Relaxed structures: W2O2I7Br

In W2O2I7Br, every W atom was replaced by Mo or Te. Each began in the structure of W2O2I7Br, and the atoms and the lattice relaxed within its symmetry.

W2O2I7Br (P1), relaxed in rVV10 (our DFT code):
12
Lattice="-4.9571 4.8468 1.9198 4.9891 4.8798 1.9176 0.0014 -0.0065 -7.6564" pbc="T T T"
Br -2.492 4.159 -5.548
W -4.924 4.829 -5.549
I 0.738 2.637 -3.653
O -4.932 4.826 -3.634
I -0.701 7.077 -3.638
I -2.309 4.102 -1.717
W -4.941 4.831 -1.721
I 2.375 5.623 -1.726
I 0.757 2.631 0.196
O -4.933 4.835 0.193
I -0.727 7.081 0.207
I 2.395 5.621 2.108

W2O2I7Br (P1), relaxed in BEEF-vdW (VASP):
12
Lattice="-5.3045 5.1701 1.924 5.3299 5.1967 1.9206 0.0024 -0.0044 -7.6772" pbc="T T T"
Br -2.852 4.529 -5.564
W -5.273 5.159 -5.567
I 0.711 2.632 -3.654
O -5.28 5.158 -3.644
I -0.65 7.721 -3.645
I -2.657 4.445 -1.724
W -5.281 5.157 -1.728
I 2.719 5.906 -1.729
I 0.714 2.634 0.19
O -5.28 5.161 0.192
I -0.701 7.728 0.198
I 2.729 5.89 2.107

W2O2I7Br (P1), relaxed in LDA (SIESTA):
12
Lattice="-4.792 4.6867 1.8847 4.8214 4.7165 1.8837 0.0005 -0.0061 -7.5193" pbc="T T T"
Br -2.389 3.989 -5.45
W -4.753 4.668 -5.45
I 0.75 2.573 -3.588
O -4.769 4.667 -3.57
I -0.717 6.818 -3.575
I -2.21 3.93 -1.687
W -4.78 4.672 -1.691
I 2.269 5.47 -1.695
I 0.769 2.568 0.193
O -4.769 4.676 0.188
I -0.74 6.822 0.205
I 2.291 5.468 2.072

Mo2O2I7Br (P1), unstable to distortion according to a learned potential, relaxed in r2SCAN+rVV10 (our DFT code) (doubtful: this method may have relaxed the cell to another structure than the given one):
12
Lattice="-4.8736 4.7647 1.9514 4.8979 4.7976 1.9419 0.0069 -0.0363 -7.6914" pbc="T T T"
Mo -4.831 4.717 -5.727
Br -2.448 4.054 -5.497
I 0.741 2.575 -3.634
O -4.853 4.722 -3.641
I -0.7 6.936 -3.568
I 2.336 5.526 -1.665
I -2.279 4.006 -1.638
Mo 0.036 9.525 0.06
I 0.762 2.583 0.229
O -4.849 4.744 0.204
I -0.728 6.947 0.293
I 2.356 5.545 2.176

Mo2O2I7Br (P1), unstable to distortion according to a learned potential, relaxed in LDA (SIESTA):
12
Lattice="-4.7615 4.6442 1.8715 4.7902 4.6773 1.8724 -0.0012 -0.0031 -7.4777" pbc="T T T"
Br -2.345 3.935 -5.424
Mo -4.717 4.628 -5.422
I 0.765 2.583 -3.571
O -4.738 4.626 -3.552
I -0.74 6.734 -3.563
I -2.178 3.868 -1.68
I 2.228 5.449 -1.686
I 0.784 2.578 0.196
O -4.738 4.635 0.185
I -0.762 6.732 0.203
Mo 0.036 9.307 0.188
I 2.259 5.447 2.059

Te2O2I7Br (P1), relaxed in BEEF-vdW (VASP):
12
Lattice="-5.0702 6.5349 2.6498 5.1855 6.2333 3.758 -0.7873 -1.4753 -9.0638" pbc="T T T"
Br -3.364 4.685 -6.169
Te -0.124 -0.358 -3.851
I 0.096 3.125 -3.744
I -1.091 7.347 -3.678
Te -0.677 11.253 -1.909
I -1.744 6.596 -0.994
I 2.185 6.146 -0.391
O -0.582 11.496 -0.099
I -0.501 2.605 -0.025
O -5.174 6.246 0.621
I 0.222 9.489 2.417
I 1.49 5.359 2.673

Te2O2I7Br (P1), relaxed in r2SCAN+rVV10 (our DFT code):
12
Lattice="-4.8156 6.1132 2.4782 4.8259 5.7141 3.6104 -0.7863 -1.3295 -8.6787" pbc="T T T"
Br -3.212 4.293 -6.005
Te -0.05 -0.213 -3.731
I -1.081 6.846 -3.623
I 0.058 3.049 -3.449
Te -0.859 10.307 -1.9
I -1.652 6.213 -0.864
I 1.933 5.726 -0.453
O -0.691 10.56 -0.113
I -0.615 2.448 0.022
O -4.939 5.862 0.551
I 0.139 8.723 2.186
I 1.337 5.012 2.534

Te2O2I7Br (P1), relaxed in sX-LDA (VASP):
12
Lattice="-4.7177 5.927 2.393 4.8181 5.7019 3.2655 -0.6102 -1.208 -8.2683" pbc="T T T"
Br -2.932 4.362 -5.734
Te -0.051 -0.259 -3.659
I -0.861 6.808 -3.404
I 0.123 3.033 -3.269
Te -0.572 10.261 -2.08
I -1.495 6.082 -0.8
I 2.033 5.69 -0.609
O -0.451 10.497 -0.308
I -0.56 2.463 -0.049
O -4.783 5.708 0.524
I 0.289 8.596 1.981
I 1.358 4.963 2.441

Te2O2I7Br (P1), held on the lattice of W2O2I7Br, relaxed in rVV10 (our DFT code):
12
Lattice="-4.9571 4.8486 1.923 4.9904 4.882 1.9228 -0.0002 -0.013 -7.6565" pbc="T T T"
Br -2.672 4.137 -5.924
Te 4.77 4.682 -5.634
Te 0.517 0.657 -4.067
I -1.171 6.808 -3.591
I 1.865 3.262 -2.469
I -1.812 3.752 -2.203
I 2.395 6.188 -1.719
O -0.151 9.165 -1.681
I -0.521 6.591 0.366
I 0.208 2.683 0.95
O 0.085 9.561 1.392
I 1.673 5.7 2.065
